Mo3Pt4Co (Cmm2)

This crystal was built from Mo3Ru4Co (Cmm2; itself made from Ru by substitution) by replacing Ru by Pt.

Structure relaxed by r2SCAN in our DFT code. Relaxed separately: the hybrid HSE06 (our DFT code), PBEsol (our DFT code) and the machine-learned potential MACE-MPA-0.

Computing times, on virtual CPUs of a shared AMD EPYC server
Method | k-points | One run
r2SCAN (our DFT code) | 8×8×7 | 2.9 min on 1 CPU
PBEsol (our DFT code) | 8×8×7 | 85 s on 1 CPU
OFR2 (VASP) | 8×8×7 | not given
r2SCAN+rVV10 (our DFT code) | 8×8×7 | 99 s on 1 CPU
HSE06 (our DFT code) | 7×7×6 | 1.7 min on 6 CPUs
MACE-MPA-0 | n/a | under 1 s on 1 CPU
One run is the wall time to compute the 8-atom cell from scratch, at fixed geometry with those k-points, plus any analysis of its bands, orbitals and charges, which differs between methods.

The properties listed below are for a state with no moment on Co. HSE06 tends to make a metal's bands too wide and its moments too large, so a GGA is often nearer to measurement. The density of states is a broadened average over interpolated bands, and can be 20% or more from the value at the Fermi level itself.

{"space_group": "Cmm2 (No. 35)", "abc_angstrom": [5.412, 7.754, 5.631], "angles": [90, 90, 90], "sites": [["Co", "2a", 0, 0, 0.223], ["Mo", "4c", 0.25, 0.25, 0.0042], ["Mo", "2b", 0, 0.5, 0.2748], ["Pt", "4c", 0.25, 0.25, 0.4844], ["Pt", "2b", 0, 0.5, 0.7611], ["Pt", "2a", 0, 0, 0.764]]}

Property | r2SCAN | HSE06 | PBEsol | MACE-MPA-0
Formation energy (eV/atom) | −0.110 | −0.047 | −0.163 | −0.150
Volume per atom (Å³) | 14.77 | 14.59 | 14.51 | 14.97
Bulk modulus (GPa) | 270 | 280 | 283 | n/a
Density of states at E_F (states/eV per atom) | 0.81 | 0.49 | 0.90 | n/a
Shear modulus (GPa) | 99 | 109 | 112 | n/a
Debye temperature from elasticity (K) | 341 | 357 | 360 | n/a
Highest phonon at Γ (cm⁻¹) | n/a | 237 | 221 | 147

It has no band gap in r2SCAN, and the states at the Fermi level are mainly Mo d, Pt d and Co d. It has none in HSE06 either.

At 0 K, PBEsol finds no imaginary vibration at the zone centre, though MACE-MPA-0 finds a vibration that is very soft or unstable.